Relaxed structures: OsPtO4

One point defect at a time was put into OsPtO4: Pt vacancy; O interstitial. The perfect cell has 24 atoms. Its lattice was held, and the atoms relaxed.

A neutral Pt vacancy in OsPtO4 (Cmmm), 24-atom cell, relaxed in PBE (VASP):
{"group": "Fmmm", "cell": {"a": 6.493, "b": 12.866, "c": 12.885}, "sites": [["O", "8i", 0, 0, 0.1562], ["O", "8i", 0, 0, 0.3367], ["O", "16k", 0.25, 0.151, 0.25], ["O", "16m", 0, 0.2415, 0.4064], ["O", "16o", 0.229, 0.1085, 0], ["Os", "8d", 0.25, 0, 0.25], ["Os", "8e", 0.25, 0.25, 0], ["Pt", "4a", 0, 0, 0], ["Pt", "8c", 0, 0.25, 0.25]]}

A neutral O interstitial in OsPtO4 (Cmmm), 24-atom cell, relaxed in PBE (VASP):
25
Lattice="0 0 -6.4929 0 -6.4331 3.2465 -6.4423 0 -3.2465" pbc="T T T"
O -4.729 -4.354 -6.471
Os -3.305 -3.282 -6.471
O -3.27 -1.27 -6.471
O -2.101 -3.181 -4.89
Pt -0.069 -3.182 -4.863
O -1.088 -0.045 -4.855
O -5.151 -6.405 -4.848
O -4.477 -2.904 -4.715
Os -6.336 -6.424 -3.225
O -3.258 -5.086 -3.225
O -0.465 -4.511 -3.225
Os -3.275 -3.164 -3.225
O -6.423 -1.87 -3.225
O -0.033 -1.915 -3.225
O -2.994 -1.245 -3.225
O -4.477 -2.904 -1.735
O -5.151 -6.405 -1.602
Pt -3.102 -6.418 -1.596
O -2.101 -3.181 -1.56
Pt -0.069 -3.182 -1.586
O -1.088 -0.045 -1.595
Os -6.353 -6.388 0.022
O -2.622 -5.218 0.022
O -0.01 -4.487 0.022
Pt -3.102 -6.418 1.64
